Relaxed structures: GeS2

In GeS2, every Ge atom was replaced by Si, Sn or Pb. Each began in the structure of GeS2, and the atoms and the lattice relaxed within its symmetry.

GeS2 (P21/c), relaxed in r2SCAN+rVV10 (our DFT code):
{"group": "P2_1/c", "cell": {"a": 6.725, "b": 16.115, "c": 11.443, "beta": 90.78}, "sites": [["Ge", "4e", 0.1602, 0.0028, 0.2956], ["Ge", "4e", 0.1705, 0.6519, 0.2795], ["Ge", "4e", 0.327, 0.1926, 0.2236], ["Ge", "4e", 0.3423, 0.6525, 0.721], ["S", "4e", 0.0802, 0.168, 0.0979], ["S", "4e", 0.1664, 0.5259, 0.1998], ["S", "4e", 0.1707, 0.7444, 0.1367], ["S", "4e", 0.2269, 0.6128, 0.8948], ["S", "4e", 0.2792, 0.536, 0.6222], ["S", "4e", 0.3235, 0.1093, 0.3781], ["S", "4e", 0.3318, 0.1771, 0.7864], ["S", "4e", 0.4264, 0.6692, 0.4004]]}

GeS2 (P21/c), relaxed in rVV10 (our DFT code):
{"group": "P2_1/c", "cell": {"a": 6.817, "b": 16.331, "c": 11.236, "beta": 91.11}, "sites": [["Ge", "4e", 0.1583, 0.0012, 0.3023], ["Ge", "4e", 0.1769, 0.6482, 0.2809], ["Ge", "4e", 0.3196, 0.1909, 0.2224], ["Ge", "4e", 0.3461, 0.6534, 0.7247], ["S", "4e", 0.0739, 0.162, 0.0916], ["S", "4e", 0.1701, 0.744, 0.1366], ["S", "4e", 0.1711, 0.5225, 0.1948], ["S", "4e", 0.2323, 0.6139, 0.9052], ["S", "4e", 0.2788, 0.5366, 0.6225], ["S", "4e", 0.319, 0.1101, 0.3858], ["S", "4e", 0.3256, 0.1771, 0.7829], ["S", "4e", 0.4348, 0.6651, 0.4058]]}

GeS2 (P21/c), relaxed in LDA (CP2K):
{"group": "P2_1/c", "cell": {"a": 6.589, "b": 15.883, "c": 10.894, "beta": 91.26}, "sites": [["Ge", "4e", 0.1587, 0.5002, 0.8019], ["Ge", "4e", 0.1757, 0.6468, 0.2782], ["Ge", "4e", 0.3207, 0.1892, 0.2238], ["Ge", "4e", 0.3447, 0.6555, 0.7251], ["S", "4e", 0.0761, 0.156, 0.0922], ["S", "4e", 0.1617, 0.7437, 0.1348], ["S", "4e", 0.173, 0.5213, 0.1904], ["S", "4e", 0.2315, 0.6157, 0.9063], ["S", "4e", 0.2788, 0.5384, 0.6214], ["S", "4e", 0.3248, 0.1791, 0.7868], ["S", "4e", 0.326, 0.1074, 0.3866], ["S", "4e", 0.4307, 0.6684, 0.4062]]}

SiS2 (P21/c), relaxed in r2SCAN+rVV10 (our DFT code):
{"group": "P2_1/c", "cell": {"a": 6.53, "b": 15.572, "c": 11.499, "beta": 90.87}, "sites": [["S", "4e", 0.0877, 0.1767, 0.1012], ["S", "4e", 0.1545, 0.5318, 0.2081], ["S", "4e", 0.1663, 0.7479, 0.1444], ["S", "4e", 0.223, 0.6072, 0.8887], ["S", "4e", 0.2806, 0.5349, 0.6246], ["S", "4e", 0.3305, 0.112, 0.3667], ["S", "4e", 0.3445, 0.1754, 0.7823], ["S", "4e", 0.4173, 0.6714, 0.3973], ["Si", "4e", 0.1604, 0.6574, 0.2824], ["Si", "4e", 0.1667, 0.0061, 0.2892], ["Si", "4e", 0.3348, 0.6487, 0.7237], ["Si", "4e", 0.3377, 0.1956, 0.2201]]}

SiS2 (P21/c), relaxed in rVV10 (our DFT code):
{"group": "P2_1/c", "cell": {"a": 6.59, "b": 15.704, "c": 11.334, "beta": 90.96}, "sites": [["S", "4e", 0.0847, 0.1738, 0.0975], ["S", "4e", 0.1569, 0.5299, 0.2043], ["S", "4e", 0.1677, 0.7476, 0.1433], ["S", "4e", 0.2258, 0.6081, 0.8951], ["S", "4e", 0.2805, 0.535, 0.6246], ["S", "4e", 0.3277, 0.1124, 0.3723], ["S", "4e", 0.3411, 0.1752, 0.7807], ["S", "4e", 0.4218, 0.6684, 0.4002], ["Si", "4e", 0.1638, 0.6553, 0.2829], ["Si", "4e", 0.1657, 0.0053, 0.2938], ["Si", "4e", 0.3338, 0.1947, 0.22], ["Si", "4e", 0.3371, 0.6491, 0.7253]]}

SnS2 (P21/c), relaxed in r2SCAN+rVV10 (our DFT code):
{"group": "P2_1/c", "cell": {"a": 7.192, "b": 17.323, "c": 11.442, "beta": 91.61}, "sites": [["S", "4e", 0.0538, 0.1555, 0.0857], ["S", "4e", 0.1854, 0.7415, 0.1321], ["S", "4e", 0.1867, 0.5184, 0.1958], ["S", "4e", 0.2341, 0.6134, 0.9071], ["S", "4e", 0.281, 0.5365, 0.6157], ["S", "4e", 0.3029, 0.1116, 0.3903], ["S", "4e", 0.3072, 0.1736, 0.7819], ["S", "4e", 0.4572, 0.6704, 0.4133], ["Sn", "4e", 0.1474, 0.0015, 0.2995], ["Sn", "4e", 0.2, 0.6451, 0.2826], ["Sn", "4e", 0.2962, 0.194, 0.2211], ["Sn", "4e", 0.3596, 0.6535, 0.7222]]}

SnS2 (P21/c), relaxed in rVV10 (our DFT code):
{"group": "P2_1/c", "cell": {"a": 7.26, "b": 17.549, "c": 11.181, "beta": 92.41}, "sites": [["S", "4e", 0.0422, 0.1475, 0.0776], ["S", "4e", 0.1805, 0.7413, 0.1334], ["S", "4e", 0.1919, 0.5139, 0.1916], ["S", "4e", 0.2426, 0.6133, 0.9197], ["S", "4e", 0.2831, 0.5369, 0.616], ["S", "4e", 0.2981, 0.1728, 0.7765], ["S", "4e", 0.2983, 0.1136, 0.3982], ["S", "4e", 0.4712, 0.6672, 0.4207], ["Sn", "4e", 0.147, 0.0005, 0.3063], ["Sn", "4e", 0.211, 0.6407, 0.2845], ["Sn", "4e", 0.2827, 0.1934, 0.2181], ["Sn", "4e", 0.3644, 0.6545, 0.7271]]}

PbS2 (P21/c), relaxed in r2SCAN+rVV10 (our DFT code) (doubtful):
{"group": "P2_1/c", "cell": {"a": 7.263, "b": 19.454, "c": 9.01, "beta": 105.39}, "sites": [["Pb", "4e", 0.0403, 0.7139, 0.9701], ["Pb", "4e", 0.218, 0.0313, 0.406], ["Pb", "4e", 0.4544, 0.6166, 0.3479], ["Pb", "4e", 0.4754, 0.1625, 0.6584], ["S", "4e", 0.0719, 0.1059, 0.8232], ["S", "4e", 0.0936, 0.5791, 0.5344], ["S", "4e", 0.1466, 0.0148, 0.7343], ["S", "4e", 0.2183, 0.1721, 0.2038], ["S", "4e", 0.2546, 0.7408, 0.2741], ["S", "4e", 0.3033, 0.2399, 0.3866], ["S", "4e", 0.3301, 0.5966, 0.0376], ["S", "4e", 0.3402, 0.5334, 0.669]]}

PbS2 (P21/c), relaxed in rVV10 (our DFT code):
{"group": "P2_1/c", "cell": {"a": 7.38, "b": 19.455, "c": 9.161, "beta": 103.96}, "sites": [["Pb", "4e", 0.0521, 0.7128, 0.9742], ["Pb", "4e", 0.2191, 0.0327, 0.403], ["Pb", "4e", 0.4571, 0.6135, 0.3468], ["Pb", "4e", 0.4665, 0.164, 0.6678], ["S", "4e", 0.0773, 0.1068, 0.8231], ["S", "4e", 0.0898, 0.5802, 0.5328], ["S", "4e", 0.151, 0.0144, 0.7301], ["S", "4e", 0.213, 0.1729, 0.2025], ["S", "4e", 0.2612, 0.7393, 0.2739], ["S", "4e", 0.2914, 0.239, 0.3888], ["S", "4e", 0.3404, 0.5382, 0.6622], ["S", "4e", 0.3445, 0.5947, 0.0362]]}

PbS2 (P21/c), relaxed in LDA (CP2K):
{"group": "P2_1/c", "cell": {"a": 7.082, "b": 18.992, "c": 8.772, "beta": 105.57}, "sites": [["Pb", "4e", 0.0421, 0.712, 0.9683], ["Pb", "4e", 0.22, 0.0339, 0.4084], ["Pb", "4e", 0.459, 0.6155, 0.3536], ["Pb", "4e", 0.4678, 0.1618, 0.6604], ["S", "4e", 0.075, 0.1055, 0.8271], ["S", "4e", 0.0942, 0.5767, 0.5276], ["S", "4e", 0.1488, 0.0118, 0.7341], ["S", "4e", 0.2127, 0.1716, 0.2004], ["S", "4e", 0.2583, 0.741, 0.2738], ["S", "4e", 0.2999, 0.2414, 0.3862], ["S", "4e", 0.332, 0.5963, 0.0384], ["S", "4e", 0.3473, 0.5321, 0.6709]]}

SiS2 (P21/c), held on the lattice of GeS2, relaxed in r2SCAN+rVV10 (our DFT code):
{"group": "P2_1/c", "cell": {"a": 6.725, "b": 16.115, "c": 11.441, "beta": 90.79}, "sites": [["S", "4e", 0.1155, 0.1776, 0.1008], ["S", "4e", 0.128, 0.5397, 0.2086], ["S", "4e", 0.1409, 0.7475, 0.6493], ["S", "4e", 0.2199, 0.6023, 0.8894], ["S", "4e", 0.2828, 0.5389, 0.6227], ["S", "4e", 0.3546, 0.1079, 0.3616], ["S", "4e", 0.3721, 0.1824, 0.7839], ["S", "4e", 0.3894, 0.6726, 0.3973], ["Si", "4e", 0.133, 0.6614, 0.284], ["Si", "4e", 0.1812, 0.0078, 0.2868], ["Si", "4e", 0.3194, 0.6495, 0.7248], ["Si", "4e", 0.3648, 0.1931, 0.2186]]}

SiS2 (P21/c), held on the lattice of GeS2, relaxed in rVV10 (our DFT code):
{"group": "P2_1/c", "cell": {"a": 6.817, "b": 16.329, "c": 11.23, "beta": 91.06}, "sites": [["S", "4e", 0.1148, 0.1753, 0.0962], ["S", "4e", 0.1273, 0.5392, 0.2056], ["S", "4e", 0.1394, 0.7469, 0.6489], ["S", "4e", 0.2219, 0.6021, 0.8966], ["S", "4e", 0.2833, 0.5391, 0.6222], ["S", "4e", 0.3545, 0.1084, 0.367], ["S", "4e", 0.372, 0.1827, 0.7819], ["S", "4e", 0.3917, 0.67, 0.4009], ["Si", "4e", 0.1335, 0.6602, 0.2852], ["Si", "4e", 0.1817, 0.0077, 0.291], ["Si", "4e", 0.32, 0.6496, 0.7271], ["Si", "4e", 0.3638, 0.1921, 0.218]]}
